Relaxed structures: Y6Bi5Te

Films of Y6Bi5Te with (010) faces were cut to different thicknesses. Each has the bulk's composition, and bare surfaces. Indices refer to the conventional cell of the ordered crystal (C2/m). The in-plane lattice was held at the bulk's, and all atoms relaxed.

Y6Bi5Te (C2/m), relaxed in PBEsol:
{"group": "C2/m", "cell": {"a": 7.606, "b": 13.186, "c": 7.609, "beta": 109.44}, "sites": [["Bi", "2a", 0, 0, 0], ["Bi", "4g", 0, 0.3339, 0], ["Bi", "4h", 0, 0.1669, 0.5], ["Te", "2d", 0, 0.5, 0.5], ["Y", "4i", 0.2491, 0, 0.7512], ["Y", "8j", 0.249, 0.1673, 0.249]]}

Y6Bi5Te (C2/m), relaxed in r2SCAN+D3(BJ):
{"group": "C2/m", "cell": {"a": 7.665, "b": 13.288, "c": 7.668, "beta": 109.45}, "sites": [["Bi", "2a", 0, 0, 0], ["Bi", "4g", 0, 0.3345, 0], ["Bi", "4h", 0, 0.167, 0.5], ["Te", "2d", 0, 0.5, 0.5], ["Y", "4i", 0.2476, 0, 0.7517], ["Y", "8j", 0.2478, 0.1681, 0.2481]]}

The (010) surface of Y6Bi5Te (C2/m), 6.6 Å film, relaxed in r2SCAN:
12
Lattice="7.7146 0.0002 0 -2.5665 7.2725 0 0 0 17.412" pbc="T T F"
Bi 0 0 6.317
Bi 2.574 3.636 6.317
Y 5.132 1.801 6.663
Y 0.016 5.472 6.663
Te 3.857 0 8.706
Y 1.276 1.826 8.706
Bi -1.283 3.636 8.706
Y 3.872 5.447 8.706
Y 5.132 1.801 10.749
Y 0.016 5.472 10.749
Bi 0 0 11.095
Bi 2.574 3.636 11.095

The (010) surface of Y6Bi5Te (C2/m), 6.6 Å film, relaxed in PBEsol:
12
Lattice="7.6094 0 0 -2.5317 7.1727 0 0 0 17.412" pbc="T T F"
Bi 0 0 6.321
Bi 2.539 3.586 6.321
Y 5.059 1.771 6.682
Y 0.019 5.401 6.682
Te 3.805 0 8.706
Y 1.269 1.794 8.706
Bi -1.266 3.586 8.706
Y 3.809 5.379 8.706
Y 5.059 1.771 10.73
Y 0.019 5.401 10.73
Bi 0 0 11.091
Bi 2.539 3.586 11.091

The (010) surface of Y6Bi5Te (C2/m), 13.2 Å film, relaxed in r2SCAN:
24
Lattice="7.7146 0.0002 0 -2.5665 7.2725 0 0 0 24.005" pbc="T T F"
Bi 0 0 6.224
Bi 2.574 3.636 6.223
Y 5.145 1.821 6.73
Y 0.003 5.452 6.73
Y 1.275 1.829 8.513
Y 3.873 5.444 8.513
Te 3.857 0 8.757
Bi -1.283 3.636 8.756
Bi 0 0 10.791
Bi 2.574 3.636 10.811
Y 5.154 1.833 11.024
Y -0.006 5.44 11.024
Y 1.277 1.803 12.981
Y 3.871 5.469 12.981
Bi 3.857 0 13.194
Bi -1.283 3.636 13.214
Bi 0 0 15.249
Te 2.574 3.636 15.248
Y 5.156 1.807 15.492
Y -0.008 5.465 15.492
Y 1.286 1.816 17.275
Y 3.862 5.457 17.275
Bi 3.857 0 17.782
Bi -1.283 3.636 17.781

The (010) surface of Y6Bi5Te (C2/m), 13.2 Å film, relaxed in PBEsol:
24
Lattice="7.6094 0 0 -2.5317 7.1727 0 0 0 24.005" pbc="T T F"
Bi 0 0 6.269
Bi 2.539 3.586 6.271
Y 5.065 1.783 6.802
Y 0.012 5.39 6.802
Y 1.265 1.796 8.572
Y 3.813 5.377 8.572
Te 3.805 0 8.827
Bi -1.266 3.586 8.808
Bi 0 0 10.801
Bi 2.539 3.586 10.812
Y 5.081 1.8 11.028
Y -0.003 5.373 11.028
Y 1.263 1.787 12.977
Y 3.815 5.386 12.977
Bi 3.805 0 13.193
Bi -1.266 3.586 13.204
Bi 0 0 15.197
Te 2.539 3.586 15.178
Y 5.079 1.791 15.433
Y -0.001 5.382 15.433
Y 1.278 1.804 17.203
Y 3.8 5.369 17.203
Bi 3.805 0 17.734
Bi -1.266 3.586 17.736

The (010) surface of Y6Bi5Te (C2/m), 19.8 Å film, relaxed in r2SCAN:
36
Lattice="7.7146 0.0002 0 -2.5665 7.2725 0 0 0 30.5981" pbc="T T F"
Bi 0 0 6.19
Bi 2.574 3.636 6.189
Y 5.145 1.819 6.669
Y 0.003 5.454 6.669
Y 1.275 1.829 8.484
Y 3.873 5.443 8.484
Te 3.857 0 8.695
Bi -1.283 3.636 8.694
Bi 0 0 10.784
Bi 2.574 3.636 10.807
Y 5.151 1.832 10.938
Y -0.003 5.441 10.938
Y 1.274 1.799 13.02
Y 3.874 5.474 13.02
Bi 3.857 0 13.093
Bi -1.283 3.636 13.107
Bi 0 0 15.299
Y 5.167 1.8 15.299
Te 2.574 3.636 15.299
Y -0.019 5.473 15.299
Bi 3.857 0 17.505
Bi -1.283 3.636 17.491
Y 1.274 1.799 17.578
Y 3.874 5.474 17.578
Y 5.151 1.832 19.66
Y -0.003 5.441 19.66
Bi 0 0 19.814
Bi 2.574 3.636 19.791
Te 3.857 0 21.903
Bi -1.283 3.636 21.904
Y 1.275 1.829 22.114
Y 3.873 5.443 22.114
Y 5.145 1.819 23.929
Y 0.003 5.454 23.929
Bi 0 0 24.408
Bi 2.574 3.636 24.409

The (010) surface of Y6Bi5Te (C2/m), 19.8 Å film, relaxed in PBEsol:
36
Lattice="7.6094 0 0 -2.5317 7.1727 0 0 0 30.5981" pbc="T T F"
Bi 0 0 6.279
Bi 2.539 3.586 6.28
Y 5.066 1.782 6.779
Y 0.011 5.391 6.779
Y 1.265 1.796 8.591
Y 3.812 5.376 8.591
Te 3.805 0 8.802
Bi -1.266 3.586 8.785
Bi 0 0 10.845
Bi 2.539 3.586 10.86
Y 5.078 1.799 10.986
Y 0 5.374 10.986
Bi 3.805 0 13.125
Y 1.261 1.783 13.065
Bi -1.266 3.586 13.131
Y 3.817 5.39 13.065
Bi 0 0 15.299
Y 5.087 1.786 15.299
Te 2.539 3.586 15.299
Y -0.01 5.386 15.299
Bi 3.805 0 17.473
Y 1.261 1.783 17.534
Bi -1.266 3.586 17.467
Y 3.817 5.39 17.534
Y 5.078 1.799 19.612
Y 0 5.374 19.612
Bi 2.539 3.586 19.738
Bi 0 0 19.754
Te 3.805 0 21.797
Bi -1.266 3.586 21.813
Y 1.265 1.796 22.007
Y 3.812 5.376 22.007
Y 5.066 1.782 23.819
Y 0.011 5.391 23.819
Bi 0 0 24.319
Bi 2.539 3.586 24.318

The (010) surface of Y6Bi5Te (C2/m), 19.8 Å film, relaxed in r2SCAN+D3(BJ):
36
Lattice="7.6684 -0.0004 0 -2.5517 7.2282 0 0 0 30.5981" pbc="T T F"
Bi 0 0 6.218
Bi 2.558 3.614 6.217
Y 5.113 1.805 6.695
Y 0.004 5.423 6.695
Y 1.269 1.817 8.519
Y 3.848 5.411 8.519
Te 3.834 0 8.73
Bi -1.276 3.614 8.724
Bi 0 0 10.806
Bi 2.558 3.614 10.829
Y 5.12 1.82 10.958
Y -0.003 5.408 10.958
Y 1.267 1.789 13.035
Y 3.85 5.439 13.035
Bi 3.834 0 13.104
Bi -1.276 3.614 13.119
Bi 0 0 15.299
Y 5.133 1.789 15.299
Te 2.558 3.614 15.299
Y -0.016 5.438 15.299
Bi 3.834 0 17.494
Bi -1.276 3.614 17.479
Y 1.267 1.789 17.563
Y 3.85 5.439 17.563
Y 5.12 1.82 19.64
Y -0.003 5.408 19.64
Bi 0 0 19.792
Bi 2.558 3.614 19.769
Te 3.834 0 21.868
Bi -1.276 3.614 21.874
Y 1.269 1.817 22.079
Y 3.848 5.411 22.079
Y 5.113 1.805 23.903
Y 0.004 5.423 23.903
Bi 0 0 24.38
Bi 2.558 3.614 24.381
